Relaxed structures: WVS3Se

One point defect at a time was put into WVS3Se: W vacancy; Se-on-W antisite. The perfect cell has 24 atoms. Its lattice was held, and the atoms relaxed.

WVS3Se (Imm2), spin-polarized, relaxed in r2SCAN+D3(BJ):
{"group": "Imm2", "cell": {"a": 3.2, "b": 24.899, "c": 5.542}, "sites": [["S", "4d", 0, 0.0595, 0.6672], ["S", "4d", 0, 0.1878, 0.3336], ["S", "4d", 0, 0.3123, 0.3328], ["Se", "4d", 0, 0.4357, 0.6664], ["V", "2a", 0, 0, 0.3407], ["V", "2b", 0, 0.5, 0.3265], ["W", "4d", 0, 0.2501, 0.6665]]}

WVS3Se (Imm2), spin-polarized, relaxed in rVV10:
{"group": "Imm2", "cell": {"a": 3.246, "b": 25.032, "c": 5.623}, "sites": [["S", "4d", 0, 0.1871, 0.3328], ["S", "4d", 0, 0.3128, 0.3336], ["S", "4d", 0, 0.4401, 0.6673], ["Se", "4d", 0, 0.065, 0.6662], ["V", "2a", 0, 0, 0.3257], ["V", "2b", 0, 0.5, 0.3415], ["W", "4d", 0, 0.25, 0.6665]]}

A neutral W vacancy in WVS3Se (Imm2), 24-atom cell, spin-polarized, relaxed in r2SCAN+D3(BJ):
23
Lattice="-6.4003 0 0 3.2002 0 5.5422 1.6001 12.4497 2.7711" pbc="T T T"
V -4.801 0.004 0.903
S -1.6 4.728 1.053
S -4.8 4.473 1.37
S -3.194 1.481 1.783
S -0.007 1.482 1.785
W -3.308 6.253 1.94
W 0.109 6.254 1.941
V -3.202 0.008 3.593
V 0.002 0.011 3.598
S -3.37 7.855 3.586
S 0.176 7.857 3.586
V 0 12.447 3.668
S -3.139 4.799 3.898
S -0.066 4.802 3.9
Se -1.601 1.61 4.564
Se 1.601 1.618 4.56
W 1.6 6.17 4.621
S -1.601 10.968 4.554
S 1.601 10.975 4.563
S -1.6 7.512 6.203
S 1.6 7.72 6.505
Se 3.203 10.847 7.325
Se -0.004 10.851 7.328

A neutral W vacancy in WVS3Se (Imm2), 24-atom cell, spin-polarized, relaxed in rVV10:
23
Lattice="-6.4928 0 0 3.2464 0 5.6232 1.6232 12.5161 2.8116" pbc="T T T"
V -4.868 0.004 0.925
S -4.872 4.485 1.374
S -3.239 1.498 1.816
S -0.004 1.5 1.817
W -3.357 6.287 1.959
W 0.105 6.288 1.958
V -3.243 0.008 3.65
S -3.417 7.908 3.636
S 0.163 7.908 3.636
V 0.001 0.013 3.655
V 0.003 12.513 3.733
S -3.181 4.812 3.947
S -0.067 4.81 3.946
Se -1.622 1.639 4.639
Se 1.627 1.644 4.634
S -1.622 11.017 4.628
S 1.626 11.025 4.638
W 1.62 6.199 4.682
S -1.626 7.571 6.29
S 1.62 7.775 6.589
S 1.621 4.738 6.684
Se -0.001 10.89 7.443
Se 3.252 10.888 7.44

A neutral Se-on-W antisite in WVS3Se (Imm2), 24-atom cell, spin-polarized, relaxed in r2SCAN+D3(BJ):
24
Lattice="-6.4003 0 0 3.2002 0 5.5422 1.6001 12.4497 2.7711" pbc="T T T"
V -4.784 0 0.951
V -1.582 0.001 0.952
S -3.184 1.485 1.835
S 0.017 1.483 1.834
W -3.165 6.227 1.828
W 0.065 6.228 1.895
V -3.182 0 3.644
V 0.016 0 3.642
S -3.245 4.622 3.59
S -3.237 7.825 3.597
S 0.056 4.683 3.663
S 0.057 7.772 3.664
W 1.593 6.226 4.54
Se -1.581 1.6 4.609
Se 1.616 1.602 4.608
S -1.582 10.971 4.605
S 1.618 10.967 4.605
Se -2.128 6.214 4.925
S 1.63 7.76 6.448
S 1.63 4.692 6.453
S -1.53 7.824 6.547
S -1.533 4.621 6.561
Se 0.016 10.847 7.382
Se 3.218 10.848 7.382

A neutral Se-on-W antisite in WVS3Se (Imm2), 24-atom cell, spin-polarized, relaxed in rVV10:
24
Lattice="-6.4928 0 0 3.2464 0 5.6232 1.6232 12.5161 2.8116" pbc="T T T"
V -4.857 0.002 0.972
V -1.608 0.002 0.969
S -4.797 4.62 1.044
S -3.232 1.503 1.861
S 0.014 1.502 1.86
W -3.204 6.26 1.852
W 0.07 6.261 1.926
S -3.296 4.622 3.635
S -3.287 7.889 3.644
V -3.235 0.002 3.694
V 0.017 0.002 3.691
S 0.062 4.688 3.715
S 0.062 7.831 3.716
W 1.616 6.258 4.603
Se -1.607 1.626 4.677
Se 1.637 1.631 4.678
S -1.608 11.02 4.672
S 1.638 11.017 4.673
Se -2.155 6.243 4.996
S 1.659 4.7 6.545
S 1.659 7.815 6.539
S -1.547 7.886 6.65
Se 0.013 10.892 7.49
Se 3.261 10.889 7.491
